Relaxed structures from a DFT study of Sr on C's site in SiC (F-43m)

They can include metastable forms and reference structures, such as a clean host or a free molecule. Learned potentials proposed many of the starting structures, and made any amorphous part.

A periodic cell (C35Si36Sr, charge -2), relaxed in r2SCAN:
72
Lattice="0 -4.3567 8.7134 8.7134 0 4.3567 -4.3567 8.7134 0" pbc="T T T"
C -1.16 3.333 1.103
Si 2.153 4.337 2.203
Si -2.207 4.371 2.204
Si -0.021 6.521 2.232
Si -0.08 2.268 2.254
Si 2.665 -0.498 2.721
C 1.014 -1.104 3.309
C -1.143 1.131 3.339
C 3.285 1.149 3.3
C 1.069 3.323 3.331
C -1.1 5.395 3.295
C 3.244 5.399 3.278
C 1.077 7.62 3.279
Si 2.173 6.532 4.343
Si -0.03 0.034 4.365
Si 4.369 -0.012 4.379
Si 2.157 2.211 4.357
Si 6.53 2.21 4.38
Si -0.011 4.367 4.398
Si 4.337 4.359 4.36
Si -2.146 6.547 4.363
C 1.086 1.113 5.44
C 3.273 -1.072 5.46
C 5.46 1.106 5.475
C -1.104 3.268 5.465
C 3.262 3.283 5.455
C -3.276 5.45 5.468
C 1.079 5.47 5.468
C 5.415 5.472 5.463
C 3.242 7.624 5.502
Si -0.014 -2.158 6.535
Si 2.206 0.029 6.538
Si -0.015 2.183 6.536
Si 4.356 2.212 6.545
Si -2.186 4.352 6.512
Si 2.165 4.372 6.535
Si 4.375 -2.118 6.556
Si 6.56 0.038 6.571
Si 4.327 6.548 6.555
C 5.499 -1.066 7.635
C 1.03 -1.05 7.607
C -1.095 1.086 7.624
C 3.262 1.153 7.62
C -3.242 3.225 7.593
C 1.072 3.268 7.613
C 5.43 3.288 7.64
C -1.066 5.426 7.596
C 3.252 5.451 7.635
Si 2.671 -1.63 8.229
Si 6.541 -2.158 8.72
Si -0.022 0.002 8.738
Si 4.351 0.014 8.685
Si -2.189 2.143 8.707
Si 2.162 2.192 8.702
Si 6.496 2.197 8.75
Si 0.024 4.352 8.707
Si 4.339 4.367 8.712
Sr 1.474 -3.663 9.417
C 3.238 3.278 9.749
C 5.424 -3.264 9.796
C 7.612 -1.074 9.815
C 1.09 1.08 9.813
C 5.412 1.111 9.812
C -1.067 3.228 9.773
C 3.286 -1.063 9.873
Si 4.362 -2.165 10.903
Si 6.511 0.013 10.891
Si 4.283 2.182 10.892
Si 2.165 4.32 10.886
C 7.582 -3.202 11.957
C 5.439 -1.077 11.993
Si 3.812 3.862 12.561

A periodic cell (C35Si36Sr, charge -2, atomic moments summing to 0.7 μB), relaxed in r2SCAN:
72
Lattice="0 -4.3567 8.7134 8.7134 0 4.3567 -4.3567 8.7134 0" pbc="T T T"
C -1.159 3.338 1.103
Si 2.16 4.337 2.196
Si -2.209 4.379 2.195
Si 0.005 6.497 2.207
Si -0.093 2.268 2.255
Si 2.669 -0.485 2.733
C 1.031 -1.105 3.315
C -1.144 1.123 3.341
C 3.288 1.15 3.301
C 1.067 3.327 3.329
C -1.105 5.419 3.289
C 3.246 5.398 3.275
C 1.065 7.626 3.273
Si 2.175 6.528 4.346
Si -0.031 0.037 4.374
Si 4.38 0.007 4.395
Si 2.157 2.216 4.365
Si 6.534 2.209 4.384
Si -0.013 4.378 4.4
Si 4.336 4.359 4.365
Si -2.167 6.517 4.397
C 3.262 -1.07 5.445
C 1.081 1.115 5.439
C 5.461 1.109 5.475
C -1.101 3.271 5.459
C 3.261 3.28 5.457
C -3.287 5.44 5.47
C 1.082 5.473 5.464
C 5.411 5.467 5.462
C 3.248 7.625 5.509
Si -0.023 -2.16 6.527
Si 4.374 -2.126 6.541
Si 2.198 0.04 6.524
Si -0.019 2.185 6.533
Si 4.351 2.207 6.543
Si -2.182 4.349 6.507
Si 2.169 4.377 6.534
Si 4.329 6.54 6.549
Si 6.559 0.039 6.569
C 5.49 -1.066 7.636
C 1.026 -1.047 7.599
C -1.098 1.09 7.626
C 3.262 1.141 7.622
C -3.243 3.23 7.597
C 1.073 3.268 7.616
C 5.433 3.286 7.638
C -1.067 5.419 7.598
C 3.255 5.452 7.635
Si 2.662 -1.638 8.21
Si 6.541 -2.163 8.722
Si -0.029 0.007 8.74
Si 4.363 0.03 8.697
Si -2.186 2.138 8.72
Si 2.168 2.189 8.705
Si 0.023 4.357 8.717
Si 4.336 4.362 8.713
Si 6.5 2.194 8.753
Sr 1.463 -3.661 9.419
C 5.432 -3.262 9.797
C 3.282 -1.073 9.849
C 7.611 -1.073 9.813
C 1.098 1.073 9.805
C 5.416 1.109 9.82
C -1.064 3.227 9.796
C 3.242 3.275 9.755
Si 4.365 -2.167 10.893
Si 6.515 0.016 10.891
Si 4.285 2.174 10.886
Si 2.166 4.33 10.879
C 7.586 -3.204 11.961
C 5.44 -1.077 11.994
Si 3.809 3.864 12.568

A periodic cell (C35Si36Sr), relaxed in r2SCAN:
72
Lattice="0 -4.3567 8.7134 8.7134 0 4.3567 -4.3567 8.7134 0" pbc="T T T"
C -1.167 3.339 1.099
Si 2.158 4.336 2.192
Si -2.214 4.375 2.198
Si 0.028 6.479 2.204
Si -0.108 2.29 2.275
Si 2.705 -0.489 2.758
C 1.055 -1.098 3.31
C -1.147 1.114 3.34
C 3.286 1.161 3.294
C 1.069 3.333 3.33
C -1.109 5.428 3.29
C 3.244 5.403 3.273
C 1.071 7.629 3.267
Si -0.021 0.034 4.37
Si 4.39 0.012 4.394
Si 2.154 2.226 4.362
Si 6.526 2.216 4.376
Si -0.014 4.373 4.396
Si 4.338 4.356 4.359
Si -2.184 6.504 4.41
Si 2.163 6.515 4.351
C 3.253 -1.073 5.448
C 1.079 1.123 5.437
C 5.458 1.112 5.472
C -1.103 3.274 5.461
C 3.261 3.284 5.457
C -3.292 5.433 5.472
C 1.079 5.469 5.465
C 5.414 5.468 5.459
C 3.243 7.62 5.509
Si -0.023 -2.158 6.528
Si 4.384 -2.133 6.538
Si 2.18 0.045 6.517
Si -0.016 2.194 6.539
Si 4.352 2.211 6.545
Si -2.192 4.341 6.516
Si 2.172 4.373 6.541
Si 6.55 0.036 6.569
Si 4.343 6.541 6.551
C 5.478 -1.065 7.634
C 1.028 -1.05 7.595
C -1.096 1.096 7.625
C 3.263 1.129 7.621
C -3.266 3.237 7.606
C 1.078 3.269 7.618
C 5.43 3.284 7.639
C -1.073 5.418 7.604
C 3.259 5.457 7.635
Si 2.647 -1.649 8.202
Si 6.54 -2.157 8.714
Si -0.032 0.002 8.731
Si 4.384 0.048 8.7
Si -2.187 2.141 8.719
Si 2.166 2.187 8.7
Si 6.503 2.201 8.745
Si 0.03 4.35 8.714
Si 4.334 4.356 8.709
Sr 1.473 -3.683 9.445
C 5.432 -3.257 9.793
C 3.284 -1.066 9.822
C 7.613 -1.072 9.809
C 1.097 1.068 9.798
C 5.426 1.112 9.825
C -1.055 3.221 9.809
C 3.239 3.273 9.762
Si 4.372 -2.159 10.89
Si 6.521 0.013 10.898
Si 4.29 2.165 10.88
Si 2.158 4.34 10.873
C 7.588 -3.207 11.966
C 5.439 -1.075 11.987
Si 3.795 3.866 12.574

A periodic cell (C35Si36Sr, atomic moments summing to 1 μB), relaxed in r2SCAN:
72
Lattice="0 -4.3567 8.7134 8.7134 0 4.3567 -4.3567 8.7134 0" pbc="T T T"
C -1.163 3.341 1.096
Si 2.156 4.343 2.202
Si -2.211 4.375 2.201
Si 0.014 6.498 2.216
Si -0.101 2.293 2.27
Si 2.678 -0.495 2.731
C 1.034 -1.1 3.301
C -1.148 1.121 3.336
C 3.289 1.144 3.298
C 1.074 3.332 3.332
C -1.103 5.418 3.291
C 3.249 5.422 3.279
C 1.09 7.627 3.28
Si -0.029 0.033 4.362
Si 4.387 0.006 4.396
Si 2.159 2.218 4.358
Si 6.524 2.214 4.38
Si -0.018 4.367 4.394
Si 4.34 4.359 4.363
Si -2.17 6.52 4.387
Si 2.151 6.507 4.362
C 1.078 1.119 5.431
C 3.263 -1.073 5.461
C 5.458 1.111 5.475
C -1.104 3.27 5.466
C 3.262 3.281 5.455
C -3.284 5.443 5.466
C 1.077 5.459 5.471
C 5.416 5.47 5.46
C 3.239 7.624 5.494
Si -0.014 -2.16 6.527
Si 4.387 -2.134 6.538
Si 2.18 0.052 6.513
Si -0.015 2.188 6.539
Si 4.351 2.209 6.547
Si -2.19 4.351 6.511
Si 2.174 4.365 6.543
Si 6.547 0.04 6.571
Si 4.335 6.539 6.551
C 5.478 -1.07 7.635
C 1.036 -1.048 7.6
C -1.096 1.09 7.623
C 3.259 1.13 7.623
C -3.267 3.232 7.597
C 1.079 3.265 7.618
C 5.427 3.285 7.639
C -1.072 5.429 7.601
C 3.254 5.454 7.635
Si 2.65 -1.645 8.231
Si 6.541 -2.156 8.714
Si -0.026 0.007 8.736
Si 4.374 0.033 8.698
Si -2.189 2.138 8.712
Si 2.165 2.187 8.708
Si 6.503 2.202 8.742
Si 0.026 4.349 8.703
Si 4.338 4.362 8.71
Sr 1.479 -3.684 9.441
C 5.422 -3.253 9.789
C 3.284 -1.065 9.849
C 7.613 -1.076 9.812
C 1.096 1.075 9.808
C 5.428 1.103 9.814
C -1.058 3.227 9.789
C 3.244 3.276 9.776
Si 4.366 -2.16 10.902
Si 6.52 0.007 10.898
Si 4.309 2.151 10.869
Si 2.139 4.351 10.859
C 7.582 -3.214 11.96
C 5.438 -1.076 11.991
Si 3.814 3.883 12.582

A periodic cell (C35Si36Sr, charge +2), relaxed in r2SCAN:
72
Lattice="0 -4.3567 8.7134 8.7134 0 4.3567 -4.3567 8.7134 0" pbc="T T T"
C -1.186 3.321 1.049
Si -0.286 2.203 2.186
Si -2.243 4.374 2.179
Si 0.052 6.458 2.201
Si 2.687 -0.592 2.814
C 1.064 3.187 3.17
C 1.022 -1.137 3.322
C -1.178 1.074 3.322
C 3.322 1.092 3.3
C -1.112 5.399 3.273
C 3.24 5.427 3.254
C 1.113 7.601 3.273
Si 8.42 -0.016 4.337
Si 2.161 2.177 4.334
Si 6.473 2.21 4.337
Si -0.029 4.298 4.337
Si 4.323 4.364 4.349
Si 2.156 6.486 4.346
Si -0.038 0.012 4.371
Si 4.422 -0.011 4.398
Si -2.208 6.452 4.423
C 3.246 -1.096 5.445
C 1.055 1.125 5.412
C 3.245 3.264 5.42
C 1.086 5.396 5.401
C 5.449 1.102 5.467
C -1.123 3.269 5.463
C -3.31 5.419 5.481
C 5.397 5.46 5.453
C 3.174 7.582 5.482
Si -0.044 -2.172 6.525
Si 2.152 0.083 6.47
Si -0.033 2.191 6.538
Si 4.343 2.203 6.522
Si 2.171 4.339 6.526
Si 0.056 6.521 6.487
Si 4.315 6.526 6.541
Si 6.498 -0.004 6.562
Si -2.211 4.359 6.554
C 5.448 -1.093 7.628
C 1.022 -1.036 7.566
C -1.123 1.117 7.632
C 3.256 1.124 7.609
C 1.082 3.251 7.613
C 5.413 3.277 7.629
C -1.049 5.431 7.584
C 3.24 5.435 7.625
C -3.317 3.342 7.72
Si 2.683 -1.593 8.076
Si 6.53 -2.175 8.708
Si -0.038 0.02 8.709
Si 4.406 0.075 8.701
Si 2.169 2.181 8.711
Si 6.488 2.208 8.744
Si 0.049 4.332 8.705
Si 4.32 4.348 8.717
Si -2.214 2.182 8.753
Sr 1.967 -3.278 9.804
C 5.433 -3.27 9.788
C 3.312 -1.055 9.756
C 7.591 -1.076 9.807
C 1.092 1.06 9.784
C 5.425 1.138 9.841
C -1.045 3.217 9.842
C 3.243 3.267 9.809
Si 4.41 -2.159 10.881
Si 2.168 -0.018 10.85
Si 6.515 0.027 10.899
Si 4.317 2.2 10.919
Si 2.144 4.348 10.869
C 7.528 -3.227 11.939
C 5.414 -1.058 11.972

A periodic cell (C35Si36Sr, charge +4), relaxed in r2SCAN:
72
Lattice="0 -4.3567 8.7134 8.7134 0 4.3567 -4.3567 8.7134 0" pbc="T T T"
C -1.107 3.292 1.061
Sr 1.198 1.055 1.174
Si -2.237 4.402 2.192
Si 0.052 6.489 2.185
Si -0.459 2.663 2.628
Si 2.69 -0.513 2.695
C 1.067 -1.097 3.294
C -1.089 1.096 3.288
C 3.291 1.113 3.28
C 1.12 3.278 3.275
C -1.086 5.436 3.276
C 3.267 5.424 3.261
C 1.112 7.621 3.272
Si 2.159 6.485 4.345
Si 0.008 0.018 4.391
Si 4.417 0.004 4.404
Si 2.188 2.19 4.381
Si 6.51 2.189 4.36
Si 4.354 4.343 4.353
Si -0.008 4.384 4.417
Si -2.173 6.498 4.416
C 1.083 1.122 5.444
C 3.27 3.272 5.447
C 5.428 5.457 5.439
C 3.278 -1.083 5.465
C 5.462 1.11 5.466
C -1.093 3.279 5.484
C -3.275 5.438 5.464
C 1.107 5.44 5.461
C 3.266 7.627 5.478
Si 0.003 -2.169 6.513
Si 4.424 -2.153 6.518
Si 6.536 0.032 6.54
Si 2.189 0.072 6.497
Si 4.359 2.202 6.536
Si -2.192 4.368 6.538
Si 4.361 6.52 6.545
Si -0.002 2.194 6.562
Si 2.198 4.348 6.554
C 1.063 -1.063 7.604
C 5.485 -1.07 7.626
C -1.091 1.096 7.633
C 3.278 1.11 7.625
C -3.258 3.261 7.628
C 1.093 3.275 7.63
C 5.431 3.278 7.634
C -1.076 5.429 7.623
C 3.274 5.454 7.626
Si 2.635 -1.703 8.228
Si 6.562 -2.164 8.711
Si 0.001 0.033 8.713
Si 4.414 0.051 8.691
Si -2.183 2.158 8.723
Si 2.179 2.189 8.704
Si 0.029 4.361 8.714
Si 4.346 4.367 8.715
Si 6.496 2.22 8.771
C 5.449 -3.251 9.784
C 3.288 -1.085 9.805
C 7.632 -1.077 9.807
C 1.106 1.081 9.793
C 5.46 1.087 9.82
C -1.073 3.257 9.783
C 3.268 3.266 9.794
Si 2.144 4.354 10.836
Si 4.393 -2.176 10.887
Si 2.182 0.012 10.876
Si 6.551 -0.005 10.91
Si 4.334 2.136 10.853
C 7.609 -3.234 11.969
C 5.449 -1.088 11.981
Si 3.912 3.94 12.641

A periodic cell (C35Si36Sr, charge -1, atomic moments summing to 0.5 μB), relaxed in r2SCAN:
72
Lattice="0 -4.3567 8.7134 8.7134 0 4.3567 -4.3567 8.7134 0" pbc="T T T"
C -1.16 3.335 1.101
Si 2.159 4.337 2.201
Si -2.209 4.372 2.199
Si 0.01 6.498 2.212
Si -0.087 2.274 2.26
Si 2.68 -0.492 2.739
C 1.035 -1.104 3.311
C -1.144 1.123 3.337
C 3.287 1.152 3.299
C 1.07 3.328 3.33
C -1.105 5.416 3.288
C 3.245 5.403 3.278
C 1.067 7.627 3.272
Si 2.17 6.531 4.344
Si -0.026 0.033 4.366
Si 4.381 0.002 4.39
Si 2.156 2.218 4.359
Si 6.53 2.212 4.378
Si -0.011 4.373 4.395
Si 4.336 4.359 4.359
Si -2.17 6.52 4.39
C 3.261 -1.073 5.448
C 1.083 1.116 5.437
C 5.46 1.109 5.474
C -1.102 3.269 5.458
C 3.262 3.283 5.455
C -3.285 5.438 5.469
C 1.078 5.474 5.466
C 5.415 5.47 5.462
C 3.243 7.625 5.508
Si -0.019 -2.157 6.533
Si 4.374 -2.124 6.548
Si 2.193 0.034 6.528
Si -0.015 2.188 6.536
Si 4.351 2.21 6.546
Si -2.185 4.344 6.512
Si 2.168 4.374 6.536
Si 6.553 0.034 6.574
Si 4.332 6.544 6.553
C 5.485 -1.067 7.637
C 1.028 -1.049 7.6
C -1.095 1.09 7.623
C 3.261 1.14 7.62
C -3.248 3.234 7.601
C 1.075 3.267 7.613
C 5.432 3.285 7.636
C -1.07 5.418 7.602
C 3.255 5.453 7.636
Si 2.661 -1.639 8.215
Si 6.539 -2.158 8.716
Si -0.026 0.001 8.733
Si 4.364 0.029 8.694
Si -2.187 2.141 8.712
Si 2.167 2.192 8.7
Si 6.498 2.197 8.745
Si 0.03 4.35 8.71
Si 4.336 4.358 8.708
Sr 1.461 -3.662 9.434
C 5.428 -3.262 9.797
C 7.611 -1.074 9.811
C 1.097 1.073 9.805
C 5.415 1.112 9.82
C -1.062 3.225 9.794
C 3.24 3.277 9.756
C 3.283 -1.068 9.851
Si 4.368 -2.161 10.899
Si 6.514 0.013 10.894
Si 4.287 2.178 10.892
Si 2.164 4.329 10.884
C 7.584 -3.202 11.962
C 5.44 -1.074 11.993
Si 3.806 3.866 12.568

A periodic cell (C35Si36Sr, charge -1, atomic moments summing to 1.2 μB), relaxed in r2SCAN:
72
Lattice="0 -4.3567 8.7134 8.7134 0 4.3567 -4.3567 8.7134 0" pbc="T T T"
C -1.161 3.343 1.098
Si 2.157 4.343 2.197
Si -2.21 4.381 2.197
Si 0.009 6.497 2.212
Si -0.105 2.284 2.263
Si 2.669 -0.491 2.728
C 1.029 -1.101 3.306
C -1.148 1.121 3.339
C 3.29 1.141 3.3
C 1.071 3.329 3.331
C -1.103 5.418 3.292
C 3.251 5.417 3.277
C 1.09 7.626 3.281
Si -0.033 0.037 4.37
Si 4.385 0.009 4.399
Si 2.16 2.215 4.362
Si 6.528 2.211 4.386
Si -0.019 4.37 4.397
Si 4.34 4.358 4.368
Si -2.166 6.518 4.393
Si 2.156 6.504 4.364
C 1.075 1.118 5.433
C 3.264 -1.071 5.459
C 5.46 1.109 5.475
C -1.104 3.272 5.465
C 3.261 3.278 5.456
C -3.285 5.444 5.466
C 1.08 5.458 5.469
C 5.412 5.466 5.46
C 3.242 7.622 5.495
Si -0.017 -2.162 6.521
Si 4.386 -2.137 6.53
Si 2.186 0.058 6.507
Si -0.019 2.186 6.537
Si 4.35 2.206 6.542
Si -2.186 4.356 6.505
Si 2.174 4.368 6.54
Si 4.332 6.536 6.546
Si 6.552 0.043 6.566
C 5.481 -1.07 7.633
C 1.034 -1.045 7.599
C -1.098 1.091 7.626
C 3.261 1.131 7.624
C -3.262 3.231 7.595
C 1.077 3.266 7.621
C 5.429 3.286 7.641
C -1.069 5.431 7.597
C 3.254 5.452 7.635
Si 2.65 -1.643 8.226
Si 6.543 -2.16 8.72
Si -0.029 0.013 8.743
Si 4.372 0.034 8.701
Si -2.187 2.137 8.72
Si 2.167 2.184 8.714
Si 6.504 2.199 8.749
Si 0.021 4.356 8.711
Si 4.338 4.365 8.714
Sr 1.484 -3.678 9.431
C 5.425 -3.254 9.789
C 3.282 -1.07 9.847
C 7.612 -1.075 9.813
C 1.097 1.076 9.809
C 5.427 1.101 9.816
C -1.059 3.228 9.792
C 3.247 3.275 9.776
Si 4.362 -2.166 10.895
Si 6.52 0.011 10.895
Si 4.306 2.149 10.864
Si 2.142 4.352 10.854
C 7.582 -3.213 11.956
C 5.438 -1.079 11.992
Si 3.819 3.887 12.585

A periodic cell (C35Si36Sr, charge +1, atomic moments summing to 0.6 μB), relaxed in r2SCAN:
72
Lattice="0 -4.3567 8.7134 8.7134 0 4.3567 -4.3567 8.7134 0" pbc="T T T"
C -1.188 3.331 1.061
Si -0.233 2.232 2.213
Si -2.239 4.376 2.18
Si 0.048 6.456 2.199
Si 2.679 -0.578 2.805
C 1.064 3.248 3.233
C 1.02 -1.134 3.321
C -1.176 1.082 3.324
C 3.314 1.1 3.305
C -1.115 5.407 3.28
C 3.242 5.43 3.254
C 1.107 7.601 3.268
Si 8.467 -0.036 4.308
Si 2.155 2.195 4.34
Si 6.495 2.204 4.343
Si 4.327 4.366 4.349
Si 2.158 6.493 4.349
Si -0.044 0.014 4.364
Si 4.418 -0.009 4.398
Si -0.023 4.319 4.356
Si -2.213 6.457 4.422
C 3.243 -1.093 5.446
C 1.054 1.125 5.41
C 3.249 3.271 5.428
C 1.077 5.413 5.419
C 5.452 1.103 5.468
C -1.118 3.268 5.46
C -3.31 5.415 5.483
C 5.397 5.465 5.454
C 3.175 7.57 5.469
Si -0.049 -2.179 6.528
Si 2.148 0.078 6.471
Si -0.034 2.19 6.537
Si 4.345 2.206 6.525
Si 2.166 4.346 6.529
Si 0.053 6.528 6.492
Si 4.309 6.532 6.535
Si 6.52 -0.001 6.554
Si -2.213 4.342 6.551
C 5.452 -1.089 7.623
C 1.02 -1.04 7.567
C -1.119 1.108 7.629
C 3.254 1.122 7.605
C 1.078 3.252 7.615
C 5.416 3.277 7.631
C -1.055 5.427 7.579
C 3.24 5.436 7.628
C -3.308 3.285 7.662
Si 2.672 -1.607 8.09
Si 6.526 -2.173 8.707
Si -0.041 0.012 8.712
Si 4.404 0.069 8.694
Si -2.217 2.177 8.736
Si 2.168 2.18 8.709
Si 6.493 2.201 8.74
Si 0.035 4.334 8.706
Si 4.32 4.345 8.717
Sr 1.935 -3.281 9.801
C 5.425 -3.272 9.784
C 3.308 -1.053 9.763
C 7.591 -1.08 9.806
C 1.094 1.056 9.783
C 5.425 1.124 9.828
C -1.049 3.211 9.837
C 3.241 3.261 9.805
Si 4.398 -2.162 10.881
Si 2.166 -0.015 10.869
Si 6.513 0.02 10.897
Si 4.327 2.189 10.91
Si 2.144 4.347 10.868
C 7.522 -3.239 11.924
C 5.418 -1.066 11.976

A periodic cell (C35Si36Sr, charge +1, atomic moments summing to 1.5 μB), relaxed in r2SCAN:
72
Lattice="0 -4.3567 8.7134 8.7134 0 4.3567 -4.3567 8.7134 0" pbc="T T T"
C -1.144 3.32 1.081
Si -2.219 4.381 2.199
Si 2.17 4.358 2.187
Si 0.013 6.504 2.208
Si -0.214 2.404 2.385
Si 2.679 -0.503 2.728
C 1.035 -1.103 3.3
C -1.132 1.105 3.319
C 3.288 1.138 3.295
C 1.092 3.314 3.312
C -1.1 5.413 3.283
C 3.257 5.419 3.273
C 1.091 7.625 3.275
Si -0.016 0.019 4.374
Si 4.389 -0.001 4.393
Si 2.173 2.204 4.368
Si 6.514 2.197 4.366
Si -0.018 4.373 4.397
Si 4.342 4.352 4.358
Si -2.17 6.514 4.389
Si 2.154 6.504 4.351
C 1.078 1.117 5.433
C 3.265 -1.079 5.459
C 5.457 1.107 5.472
C -1.102 3.269 5.464
C 3.264 3.278 5.452
C -3.282 5.44 5.464
C 1.083 5.449 5.463
C 5.421 5.462 5.452
C 3.242 7.618 5.492
Si -0.011 -2.164 6.523
Si 4.388 -2.143 6.532
Si 2.185 0.052 6.51
Si -0.013 2.189 6.544
Si 4.35 2.205 6.545
Si -2.191 4.354 6.517
Si 2.177 4.359 6.545
Si 4.338 6.53 6.55
Si 6.535 0.024 6.557
C 1.04 -1.051 7.601
C 5.477 -1.075 7.631
C -1.096 1.091 7.625
C 3.261 1.127 7.622
C -3.259 3.244 7.609
C 1.077 3.268 7.62
C 5.431 3.28 7.634
C -1.08 5.427 7.609
C 3.257 5.449 7.632
Si 2.657 -1.646 8.222
Si 6.543 -2.162 8.712
Si -0.012 0.02 8.723
Si 4.378 0.033 8.694
Si -2.189 2.146 8.713
Si 2.169 2.191 8.704
Si 6.496 2.205 8.749
Si 0.021 4.354 8.706
Si 4.339 4.361 8.709
Sr 1.407 -3.595 9.523
C 5.425 -3.254 9.787
C 3.283 -1.068 9.845
C 7.616 -1.078 9.809
C 1.097 1.081 9.804
C 5.437 1.096 9.811
C -1.074 3.242 9.784
C 3.25 3.274 9.777
Si 4.371 -2.164 10.899
Si 6.527 0.003 10.899
Si 4.317 2.155 10.868
Si 2.141 4.348 10.854
C 7.586 -3.218 11.959
C 5.441 -1.08 11.989
Si 3.82 3.877 12.579

A periodic cell (C35Si36Sr, charge +3, atomic moments summing to 0.5 μB), relaxed in r2SCAN:
72
Lattice="0 -4.3567 8.7134 8.7134 0 4.3567 -4.3567 8.7134 0" pbc="T T T"
C -1.111 3.304 1.059
Sr 1.148 1.045 1.18
Si -2.229 4.399 2.191
Si 0.055 6.492 2.186
Si -0.475 2.675 2.645
Si 2.701 -0.516 2.701
C 1.066 -1.093 3.296
C -1.091 1.085 3.292
C 3.291 1.117 3.28
C 1.127 3.272 3.272
C -1.089 5.445 3.273
C 3.268 5.415 3.264
C 1.102 7.625 3.272
Si 2.172 6.499 4.343
Si 0.005 0.017 4.389
Si 4.414 0.001 4.402
Si -2.21 2.219 4.405
Si 2.188 2.19 4.377
Si 6.52 2.194 4.358
Si 4.356 4.346 4.353
Si -0.013 4.375 4.406
Si -2.174 6.502 4.415
C 1.085 1.119 5.444
C 3.272 3.272 5.447
C 5.431 5.463 5.443
C 3.275 -1.083 5.467
C 5.465 1.11 5.465
C -1.091 3.279 5.484
C -3.274 5.436 5.465
C 1.1 5.44 5.45
C 3.256 7.616 5.483
Si 0 -2.169 6.518
Si 6.539 0.023 6.541
Si 2.191 0.066 6.501
Si 4.36 2.203 6.537
Si -2.186 4.363 6.54
Si 2.193 4.354 6.547
Si 4.355 6.525 6.543
Si 0.065 6.557 6.516
Si -0.003 2.196 6.559
C 1.064 -1.061 7.604
C 5.481 -1.073 7.627
C -1.087 1.096 7.632
C 3.278 1.109 7.624
C -3.236 3.26 7.624
C 1.094 3.274 7.627
C 5.429 3.279 7.632
C -1.07 5.427 7.622
C 3.271 5.455 7.626
Si 2.628 -1.715 8.239
Si 6.559 -2.165 8.714
Si 0.002 0.033 8.716
Si 4.415 0.052 8.695
Si -2.177 2.163 8.721
Si 2.185 2.193 8.703
Si 0.033 4.36 8.717
Si 4.344 4.365 8.711
C 5.451 -3.257 9.789
C 3.292 -1.083 9.807
C 7.632 -1.076 9.809
C 1.113 1.079 9.794
C 5.455 1.098 9.822
C -1.063 3.254 9.784
C 3.27 3.269 9.782
Si 4.396 -2.176 10.886
Si 2.188 0.007 10.881
Si 6.547 0.002 10.905
Si 4.33 2.159 10.874
Si 2.163 4.349 10.855
C 7.606 -3.218 11.963
C 5.452 -1.086 11.98
Si 3.888 3.91 12.603

A periodic cell (C35Si36Sr, charge +3, atomic moments summing to 0.6 μB), relaxed in r2SCAN:
72
Lattice="0 -4.3567 8.7134 8.7134 0 4.3567 -4.3567 8.7134 0" pbc="T T T"
C -1.136 3.313 1.025
Sr 0.86 0.812 1.412
Si 0.037 6.491 2.144
Si -2.261 4.418 2.156
Si -0.492 2.737 2.617
Si 2.718 -0.517 2.662
C -1.102 5.447 3.243
C 3.249 5.442 3.235
C 1.085 7.636 3.241
C 1.07 -1.096 3.275
C -1.11 1.125 3.261
C 3.277 1.118 3.262
C 1.109 3.301 3.26
Si 6.487 2.206 4.329
Si 4.33 4.356 4.323
Si 2.136 6.5 4.319
Si -0.01 0.031 4.377
Si 4.396 0.016 4.394
Si 2.171 2.199 4.357
Si -0.014 4.402 4.395
Si -2.182 6.508 4.401
C 3.264 -1.071 5.448
C 1.074 1.129 5.419
C 5.445 1.129 5.446
C 3.254 3.285 5.423
C -3.296 5.445 5.443
C 1.092 5.464 5.438
C 5.402 5.476 5.408
C 3.241 7.642 5.445
C -1.108 3.29 5.452
Si -0.012 -2.147 6.494
Si 4.38 -2.146 6.507
Si 6.499 0.039 6.526
Si 2.173 0.058 6.492
Si -0.017 2.203 6.528
Si 4.33 2.211 6.52
Si -2.2 4.381 6.519
Si 2.175 4.363 6.524
Si 4.336 6.524 6.523
C 1.056 -1.026 7.547
C 5.448 -1.061 7.6
C -1.111 1.106 7.598
C 3.258 1.113 7.597
C -3.28 3.267 7.593
C 1.075 3.284 7.601
C 5.408 3.296 7.604
C -1.069 5.455 7.561
C 3.248 5.467 7.605
Si 2.366 -1.939 8.458
Si 6.527 -2.149 8.681
Si -0.014 0.033 8.671
Si 4.368 0.042 8.67
Si -2.202 2.168 8.684
Si 2.163 2.194 8.671
Si 6.473 2.229 8.744
Si -0.006 4.376 8.669
Si 4.326 4.379 8.69
C -1.086 3.254 9.738
C 5.412 -3.239 9.75
C 7.606 -1.068 9.775
C 3.294 -1.044 9.777
C 1.094 1.081 9.761
C 5.439 1.098 9.781
C 3.242 3.28 9.767
Si 2.174 0.013 10.849
Si 4.323 2.141 10.818
Si 2.11 4.373 10.802
Si 4.356 -2.158 10.855
Si 6.524 0.01 10.876
C 7.575 -3.216 11.93
C 5.424 -1.074 11.952
Si 3.86 3.931 12.562
